Computed properties of Cu6Sb3As (R-3m)

Cu6Sb3As was built from Zn6P3As (R-3m; itself made from Zn3P2 by substitution) by replacing P by Sb, then replacing Zn by Cd, then replacing Cd by Cu.

How was it computed?
Structure relaxed by r2SCAN in the program VASP.

Computing times, on virtual CPUs of a shared Intel Xeon server
Method | k-points | One run
r2SCAN (VASP) | 5×5×5 | 5.5 min on 2 CPUs
r2SCAN+rVV10 (VASP) | 5×5×5 | 9.2 min on 2 CPUs
HSEsol (VASP) | 3×3×3 | 2 min on 12 CPUs
One run is the wall time to compute the 10-atom cell from scratch, at fixed geometry with those k-points, plus any analysis of its bands, orbitals and charges, which differs between methods.

A machine-learned potential finds that this structure, once disturbed, distorts and gains at least 95 meV per atom. In a related crystal, the density of states at E_F still moved on a denser k-mesh. The density of states is a broadened average over interpolated bands, and can be 20% or more from the value at the Fermi level itself.

What does the calculation predict?
Formation energy (eV/atom): r2SCAN gives 0.215
Volume per atom (Å³): r2SCAN gives 19.93
Density of states at E_F (states/eV per atom): r2SCAN gives 0.54

It has no band gap in r2SCAN, and the states at the Fermi level are mainly Cu d and Sb p. The machine-learned potential SevenNet-l3i5 has no result, as it relaxes the crystal to another structure.

What is known of its stability?
In r2SCAN it is unstable against its elements.

Where are the atoms?
The crystal is trigonal, R-3m (No. 166, hexagonal axes), with a = 8.316 Å, c = 9.981 Å. Its sites are Sb 9e (0, 1/2, 0); Cu 18h (0.1570, 0.3140, 0.074); As 3a (0, 0, 0).